Relaxed structures: Ag2ZnSnS4

In Ag2ZnSnS4, every Ag atom was replaced by Na or Au. Each began in the structure of Ag2ZnSnS4, and the atoms and the lattice relaxed within its symmetry.

Ag2ZnSnS4 (I-42m), relaxed in PBEsol+U (VASP):
{"group": "I-42m", "cell": {"a": 5.458, "c": 11.876}, "sites": [["Ag", "4d", 0, 0.5, 0.25], ["S", "8i", 0.2409, 0.2409, 0.1171], ["Sn", "2b", 0, 0, 0.5], ["Zn", "2a", 0, 0, 0]]}

Ag2ZnSnS4 (I-42m), relaxed in SCAN (GPAW):
{"group": "I-42m", "cell": {"a": 5.468, "c": 12.15}, "sites": [["Ag", "4d", 0, 0.5, 0.25], ["S", "8i", 0.2438, 0.2438, 0.1147], ["Sn", "2b", 0, 0, 0.5], ["Zn", "2a", 0, 0, 0]]}

Ag2ZnSnS4 (I-42m), relaxed in LDA (SIESTA):
{"group": "I-42m", "cell": {"a": 5.444, "c": 11.831}, "sites": [["Ag", "4d", 0, 0.5, 0.25], ["S", "8i", 0.2413, 0.2413, 0.1191], ["Sn", "2b", 0, 0, 0.5], ["Zn", "2a", 0, 0, 0]]}

Na2ZnSnS4 (I-42m), relaxed in SCAN (GPAW):
{"group": "I-42m", "cell": {"a": 5.455, "c": 13.208}, "sites": [["Na", "4d", 0, 0.5, 0.25], ["S", "8i", 0.2455, 0.2455, 0.1056], ["Sn", "2b", 0, 0, 0.5], ["Zn", "2a", 0, 0, 0]]}

Au2ZnSnS4 (I-42m), unstable to distortion according to a learned potential, relaxed in PBEsol (GPAW) (doubtful: two programs disagree under PBEsol):
{"group": "I-42m", "cell": {"a": 5.538, "c": 11.595}, "sites": [["Au", "4d", 0, 0.5, 0.25], ["S", "8i", 0.2416, 0.2416, 0.1199], ["Sn", "2b", 0, 0, 0.5], ["Zn", "2a", 0, 0, 0]]}

Au2ZnSnS4 (I-42m), unstable to distortion according to a learned potential, relaxed in PBEsol+U (VASP):
{"group": "I-42m", "cell": {"a": 5.527, "c": 11.501}, "sites": [["Au", "4d", 0, 0.5, 0.25], ["S", "8i", 0.2397, 0.2397, 0.1203], ["Sn", "2b", 0, 0, 0.5], ["Zn", "2a", 0, 0, 0]]}

Au2ZnSnS4 (I-42m), unstable to distortion according to a learned potential, relaxed in SCAN (GPAW):
{"group": "I-42m", "cell": {"a": 5.541, "c": 11.648}, "sites": [["Au", "4d", 0, 0.5, 0.25], ["S", "8i", 0.2424, 0.2424, 0.1188], ["Sn", "2b", 0, 0, 0.5], ["Zn", "2a", 0, 0, 0]]}

Au2ZnSnS4 (I-42m), unstable to distortion according to a learned potential, relaxed in LDA (SIESTA):
{"group": "I-42m", "cell": {"a": 5.504, "c": 11.557}, "sites": [["Au", "4d", 0, 0.5, 0.25], ["S", "8i", 0.24, 0.24, 0.1211], ["Sn", "2b", 0, 0, 0.5], ["Zn", "2a", 0, 0, 0]]}

Au2ZnSnS4 (I-42m), held on the lattice of Ag2ZnSnS4, relaxed in r2SCAN (VASP):
{"group": "I-42m", "cell": {"a": 5.481, "c": 12.184}, "sites": [["Au", "4d", 0, 0.5, 0.25], ["S", "8i", 0.2432, 0.2432, 0.1176], ["Sn", "2b", 0, 0, 0.5], ["Zn", "2a", 0, 0, 0]]}

Au2ZnSnS4 (I-42m), held on the lattice of Ag2ZnSnS4, relaxed in PBEsol (GPAW):
{"group": "I-42m", "cell": {"a": 5.472, "c": 11.89}, "sites": [["Au", "4d", 0, 0.5, 0.25], ["S", "8i", 0.2414, 0.2414, 0.1195], ["Sn", "2b", 0, 0, 0.5], ["Zn", "2a", 0, 0, 0]]}

Au2ZnSnS4 (I-42m), held on the lattice of Ag2ZnSnS4, relaxed in SCAN (GPAW):
{"group": "I-42m", "cell": {"a": 5.468, "c": 12.149}, "sites": [["Au", "4d", 0, 0.5, 0.25], ["S", "8i", 0.2425, 0.2425, 0.118], ["Sn", "2b", 0, 0, 0.5], ["Zn", "2a", 0, 0, 0]]}
